Relaxed structures: BaMgAu2Ga

In BaMgAu2Ga, one Au atom in 10 was replaced by Ag, Cd or In. All runs used one cell of 25 atoms, in which the atoms and the lattice relaxed.

Ag substituting for Au in BaMgAu2Ga (I-4m2), 1 in 10, relaxed in r2SCAN:
25
Lattice="6.6708 -2.2454 -6.0309 -2.2224 -6.7325 -6.0309 2.2224 6.7325 -6.0309" pbc="T T T"
Mg 4.447 -2.245 -15.083
Ga 6.67 -0.01 -15.071
Ba 4.424 -4.47 -12.057
Ba 4.47 -0.02 -12.057
Ba 8.872 4.466 -12.055
Au 2.228 -6.732 -10.567
Au 2.217 -2.245 -10.576
Au 2.223 2.244 -10.556
Au 6.666 2.242 -10.567
Mg 2.209 -4.486 -9.064
Ga 4.447 -2.245 -9.052
Mg 2.23 -0.01 -9.056
Mg 6.685 -0.004 -9.064
Ga 0 -2.254 -9.047
Ga 4.447 2.253 -9.04
Au 4.429 -4.489 -7.536
Au 0.002 -0.022 -7.529
Au 4.465 -0.001 -7.536
Au 4.444 4.51 -7.529
Ag 0.001 -4.489 -7.427
Ba 2.223 2.244 -6.062
Ba 2.245 -2.224 -6.024
Au 0.007 0 -4.546
Mg -0.006 -2.235 -3.025
Ga 2.224 0.009 -3.017

Ag substituting for Au in BaMgAu2Ga (I-4m2), 1 in 10, relaxed in PBEsol:
25
Lattice="6.6261 -2.2191 -5.9574 -2.2086 -6.657 -5.9574 2.2086 6.657 -5.9574" pbc="T T T"
Mg 4.417 -2.219 -14.897
Ga 6.622 -0.006 -14.888
Ba 4.401 -4.422 -11.908
Ba 4.434 -0.016 -11.908
Ba 8.819 4.424 -11.906
Au 2.212 -6.657 -10.478
Au 2.204 -2.22 -10.485
Au 2.209 2.219 -10.457
Au 6.623 2.219 -10.478
Mg 2.201 -4.436 -8.95
Mg 6.634 -0.002 -8.95
Ga -0.001 -2.224 -8.94
Ga 4.417 -2.219 -8.94
Mg 2.215 -0.011 -8.94
Ga 4.421 2.225 -8.93
Au 4.403 -4.437 -7.403
Au 0.001 -0.017 -7.402
Au 4.432 -0.001 -7.403
Au 4.416 4.455 -7.402
Ag 0 -4.438 -7.337
Ba 2.209 2.219 -5.981
Ba 2.224 -2.205 -5.948
Au 0.005 0.001 -4.527
Mg -0.007 -2.208 -2.983
Ga 2.21 0.005 -2.982

Cd substituting for Au in BaMgAu2Ga (I-4m2), 1 in 10, relaxed in r2SCAN:
25
Lattice="6.7399 -2.245 -6.0035 -2.2531 -6.7544 -6.0035 2.2531 6.7544 -6.0035" pbc="T T T"
Mg 4.493 -2.247 -15.008
Ga 6.758 0.014 -15.011
Ba 4.444 -4.453 -12.012
Ba 4.541 -0.041 -12.012
Ba 8.948 4.467 -11.98
Au 2.258 -6.737 -10.499
Au 2.239 -2.24 -10.541
Au 6.727 2.243 -10.499
Au 2.249 2.253 -10.494
Mg 2.302 -4.473 -9.031
Ga 0.003 -2.214 -9.038
Ga 4.493 -2.247 -9.018
Mg 2.267 -0.006 -9.018
Mg 6.683 -0.021 -9.031
Ga 4.481 2.246 -9.008
Au 4.491 -4.488 -7.48
Au 0.011 -0.007 -7.516
Au 4.494 -0.006 -7.48
Au 4.488 4.512 -7.516
Cd -0.004 -4.502 -7.355
Ba 2.29 -2.206 -5.977
Ba 2.249 2.253 -6.02
Au 0.006 -0.009 -4.537
Mg -0.022 -2.243 -3.015
Ga 2.242 -0.034 -3.035

Cd substituting for Au in BaMgAu2Ga (I-4m2), 1 in 10, relaxed in PBEsol:
25
Lattice="6.6788 -2.2264 -5.9341 -2.2299 -6.6901 -5.9341 2.2299 6.6901 -5.9341" pbc="T T T"
Mg 4.452 -2.227 -14.835
Ga 6.685 0.007 -14.831
Ba 4.408 -4.414 -11.868
Ba 4.496 -0.041 -11.868
Ba 8.866 4.426 -11.84
Au 2.22 -2.222 -10.458
Au 2.24 -6.678 -10.422
Au 2.228 2.231 -10.38
Au 6.664 2.223 -10.422
Mg 2.272 -4.437 -8.93
Ga 0.002 -2.194 -8.94
Ga 4.452 -2.227 -8.911
Mg 2.247 -0.018 -8.907
Mg 6.632 -0.017 -8.93
Ga 4.449 2.228 -8.897
Au 4.444 -4.449 -7.36
Au 0.009 -0.014 -7.39
Au 4.46 -0.006 -7.36
Au 4.446 4.476 -7.39
Cd -0.002 -4.459 -7.252
Ba 2.228 2.231 -5.959
Ba 2.268 -2.191 -5.906
Au 0.006 -0.006 -4.524
Mg -0.021 -2.211 -2.973
Ga 2.224 -0.035 -3.006

In substituting for Au in BaMgAu2Ga (I-4m2), 1 in 10, relaxed in r2SCAN:
25
Lattice="6.8197 -2.2475 -5.9752 -2.2661 -6.7212 -5.9752 2.2661 6.7212 -5.9752" pbc="T T T"
Ga 6.845 0.022 -14.952
Mg 4.547 -2.245 -14.931
Ba 4.484 -4.438 -11.957
Ba 4.611 -0.053 -11.957
Ba 9.032 4.42 -11.913
Au 2.27 -2.238 -10.497
Au 2.27 2.239 -10.452
Au 2.311 -6.707 -10.45
Au 6.783 2.216 -10.45
Mg 2.358 -4.455 -8.964
Ga 0.006 -2.192 -9.009
Ga 4.547 -2.245 -8.986
Mg 2.284 -0.007 -8.977
Mg 6.737 -0.035 -8.964
Ga 4.515 2.208 -8.977
Au 0.011 0.004 -7.489
Au 4.53 4.474 -7.489
Au 4.574 -4.469 -7.443
Au 4.521 -0.022 -7.443
In 0.004 -4.482 -7.322
Ba 2.27 2.239 -5.967
Ba 2.329 -2.189 -5.937
Au 0.004 -0.005 -4.522
Mg -0.009 -2.236 -3.002
Ga 2.268 -0.052 -3.034

In substituting for Au in BaMgAu2Ga (I-4m2), 1 in 10, relaxed in PBEsol:
25
Lattice="6.7413 -2.2293 -5.9041 -2.2446 -6.6804 -5.9041 2.2446 6.6804 -5.9041" pbc="T T T"
Mg 4.494 -2.229 -14.756
Ga 6.756 0.018 -14.765
Ba 4.431 -4.405 -11.814
Ba 4.558 -0.052 -11.814
Ba 8.929 4.401 -11.771
Au 2.278 -6.665 -10.361
Au 2.241 -2.225 -10.409
Au 6.711 2.208 -10.361
Au 2.246 2.226 -10.323
Mg 2.318 -4.428 -8.866
Ga 0.006 -2.183 -8.907
Ga 4.494 -2.229 -8.879
Mg 2.263 -0.021 -8.867
Mg 6.671 -0.029 -8.866
Ga 4.478 2.206 -8.861
Au 0.011 -0.009 -7.364
Au 4.481 4.461 -7.364
Au 4.508 -4.44 -7.323
Au 4.481 -0.017 -7.323
In 0.001 -4.454 -7.204
Ba 2.304 -2.178 -5.867
Ba 2.246 2.226 -5.914
Au 0.006 -0.002 -4.505
Mg -0.016 -2.206 -2.963
Ga 2.242 -0.044 -3.003
